Relaxed structures: In6N5As

The amount of Ti in In6N5As was varied, by putting it in place of one In atom (site 1 of 4) in cells of 24 and 12 atoms. In each cell the atoms and the lattice relaxed.

In6N5As (R3), relaxed in PBEsol (VASP):
{"group": "R3", "cell": {"a": 6.342, "c": 17.729}, "sites": [["As", "3a", 0, 0, 0.9655], ["In", "3a", 0, 0, 0.1588], ["In", "3a", 0, 0, 0.5057], ["In", "3a", 0, 0, 0.8234], ["In", "9b", 0.0079, 0.3875, 0.0041], ["N", "3a", 0, 0, 0.2851], ["N", "3a", 0, 0, 0.6293], ["N", "9b", 0.0038, 0.3243, 0.4599]]}

Ti substituting for In (site 1 of 4) in In6N5As (R3), 8.33% Ti, relaxed in r2SCAN (VASP):
24
Lattice="-6.3572 0 0 -3.1786 5.5055 0 3.1786 1.8352 -11.7276" pbc="T T T"
As -3.179 1.835 -11.261
N -3.179 5.505 -11.088
N 0 3.67 -10.856
In -3.179 5.505 -8.858
In -3.179 1.835 -8.696
In 0 3.67 -8.614
N -1.075 1.762 -8.079
N -4.167 3.694 -8.079
N -1.115 5.555 -8.079
In -1.216 1.534 -5.905
In -3.899 3.686 -5.905
In -1.242 5.792 -5.905
As -6.357 3.67 -5.271
N -3.179 1.835 -4.953
N -3.179 5.505 -5.02
Ti -3.179 1.835 -2.977
In -6.357 3.67 -2.763
In -3.179 5.505 -2.807
N -1.322 1.879 -2.305
N -4.144 3.421 -2.305
N -7.248 5.711 -2.305
In -3.879 0.055 -0.086
In -1.286 2.118 -0.086
In -4.37 3.332 -0.086

Ti substituting for In (site 1 of 4) in In6N5As (R3), 8.33% Ti, relaxed in PBEsol (VASP):
24
Lattice="-6.3352 0 0 -3.1676 5.4864 0 3.1676 1.8288 -11.6681" pbc="T T T"
As -3.168 1.829 -11.232
N -3.168 5.486 -11.028
N 0 3.658 -10.785
In -3.168 5.486 -8.812
In -3.168 1.829 -8.665
In 0 3.658 -8.552
N -1.074 1.754 -8.039
N -4.15 3.679 -8.039
N -1.112 5.539 -8.039
In -1.219 1.516 -5.873
In -3.871 3.672 -5.873
In -1.245 5.784 -5.873
As -6.335 3.658 -5.268
N -3.168 5.486 -4.978
N -3.168 1.829 -4.918
Ti -3.168 1.829 -2.957
In -6.335 3.658 -2.761
In -3.168 5.486 -2.77
N -1.319 1.88 -2.297
N -4.136 3.404 -2.297
N -7.215 5.689 -2.297
In -3.852 0.056 -0.088
In -1.29 2.122 -0.088
In -4.36 3.308 -0.088

Ti substituting for In (site 1 of 4) in In6N5As (R3), 16.7% Ti, relaxed in r2SCAN (VASP):
12
Lattice="6.3829 0 0 -3.1914 5.5277 0 0 -3.6852 5.7676" pbc="T T T"
As 0 0 0.348
N 3.191 1.843 0.886
N 0 3.685 0.865
In 0 0 2.924
Ti 0 3.685 2.876
In 3.191 1.843 3.103
N 5.025 -1.659 3.527
N 2.116 -0.346 3.527
N -0.758 2.005 3.527
In 2.539 -3.655 5.725
In 5.088 -1.501 5.725
In 1.948 -0.371 5.725

Ti substituting for In (site 1 of 4) in In6N5As (R3), 16.7% Ti, relaxed in PBEsol (VASP):
12
Lattice="6.3486 0 0 -3.1743 5.4981 0 0 -3.6654 5.745" pbc="T T T"
As 0 0 0.335
N 3.174 1.833 0.897
N 0 3.665 0.872
In 0 0 2.911
Ti 0 3.665 2.865
In 3.174 1.833 3.104
N 5.007 -1.674 3.507
N 2.121 -0.325 3.507
N -0.779 2 3.507
In 2.536 -3.636 5.701
In 5.055 -1.484 5.701
In 1.932 -0.378 5.701
